Crystal record: TiIrAl (P3m1)

This crystal was built from TiCoAl (P3m1; itself made from Al by substitution) by replacing Co by Ir.

Structure relaxed by PBE in the program VASP. Relaxed separately: the machine-learned potential PET-OMat-S and PBEsol (GPAW).

Computing times, on virtual CPUs of a shared server
Method | k-points | One run
PBE (VASP) | 15×15×6 | not given
PBEsol (GPAW) | 15×15×6 | 1.8 min on 2 CPUs
revTPSS (VASP) | 15×15×6 | not given
PET-OMat-S | n/a | under 1 s on 1 CPU
One run is the wall time to compute the 3-atom cell from scratch, at fixed geometry with those k-points, plus any analysis of its bands, orbitals and charges, which differs between methods.

The density of states is a broadened average over interpolated bands, and can be 20% or more from the value at the Fermi level itself. PBE: This metal's phonons change too much with the k-mesh or smearing to give. The Fermi velocity is from interpolated bands, which at times puts it 10 to 20% too low.

The crystal is trigonal (P3m1). Its primitive cell in fractional coordinates:
a, b, c = 2.859, 2.859, 6.523 Å; α, β, γ = 90°, 90°, 120°
Al 0.6667 0.3333 0.6559
Ti 0 0 0.0092
Ir 0.3333 0.6667 0.335

Formation energy (eV/atom): PBE gives −0.434, PET-OMat-S gives −0.433
Volume per atom (Å³): PBE gives 15.39, PET-OMat-S gives 15.33, PBEsol gives 14.93
Bulk modulus (GPa): PBE gives 162, PET-OMat-S gives 142
Density of states at E_F (states/eV per atom): PBE gives 1.05, PBEsol gives 1.01
Shear modulus (GPa): PBE gives 54, PET-OMat-S gives 65
Debye temperature from elasticity (K): PBE gives 318, PET-OMat-S gives 348
Mean Fermi velocity (10⁵ m/s): PBE gives 2.5, PBEsol gives 2.7

It has no band gap in PBE, and the states at the Fermi level are mainly Ti d and Ir d.

At 0 K, PBE finds no imaginary vibration at the zone centre.